NaLiPdF6 (P312)

This crystal was built from RbLiPdF6 (P312) by replacing Rb by Na.

Our DFT code relaxed the cell in r2SCAN, with our DFT code's soft PAW datasets, plane waves to 500 eV, Gaussian smearing of 0.02 eV. That geometry also served for the hybrid HSE06 (VASP) and RPA@r2SCAN (VASP). A copy was also relaxed with PBEsol (our DFT code).

Computing times, on virtual CPUs of a shared AMD EPYC server
Method | k-points | One run
r2SCAN (our DFT code) | 6×6×4 | 28 s on 1 CPU
PBEsol (our DFT code) | 6×6×4 | 23 s on 1 CPU
mBEEF (VASP) | 6×6×4 | not given
DD-RSH-CAM (our DFT code) | 3×3×3 | 39 s on 1 CPU
HSE06 (VASP) | 4×4×3 | not given
RPA@r2SCAN (VASP) | n/a | not given
One run is the wall time to compute the 9-atom cell from scratch, at fixed geometry with those k-points, plus any analysis of its bands, orbitals and charges, which differs between methods. One run of DD-RSH-CAM (our DFT code) leaves out the run for its permittivity. Semilocal runs correct the energies, forces and stresses of HSE06 (VASP) for a coarse k-mesh, and a single run's time leaves them out. The RPA's time for a cell covers about twenty starts of its program, on the primitive cell and several k-meshes, which count as one run.

The RPA's numerical error is about 5 meV per atom in a crystal with a clear gap and 15 in one without, or at times three times that, so it doesn't resolve smaller differences. The HSE06 k-mesh is coarse, which can put its gap about 0.05 eV off.

The crystal is trigonal, P312 (No. 149), with a = 5.127 Å, c = 4.916 Å. Its sites are Li 1d (1/3, 2/3, 1/2); F 6l (0.6517, 0.0149, 0.284); Na 1a (0, 0, 0); Pd 1f (2/3, 1/3, 1/2). Na has 6 F at 2.30 Å; Li has 6 F at 2.02 Å; Pd has 6 F at 1.92 Å.

At 0 K, r2SCAN finds no imaginary vibration at the zone centre.

Property | Method and value
Band gap (eV) | r2SCAN gives 2.71, HSE06 gives 4.47, PBEsol gives 2.22
Formation energy (eV/atom) | r2SCAN gives −2.277, PBEsol gives −2.083, RPA@r2SCAN gives −2.146
Volume per atom (Å³) | r2SCAN gives 12.43, PBEsol gives 12.76
Mean static permittivity | r2SCAN gives 4.7, PBEsol gives 5.1
Bulk modulus (GPa) | PBEsol gives 32
Long-wavelength refractive index | r2SCAN gives 1.55, PBEsol gives 1.57
Shear modulus (GPa) | PBEsol gives 17
Debye temperature from elasticity (K) | PBEsol gives 305

In r2SCAN the gap is direct; the valence edge is mainly F p and Pd d; the conduction edge is mainly Pd d and F p. The hybrid DD-RSH-CAM in our DFT code disagrees on the band gap, giving 8.85 eV.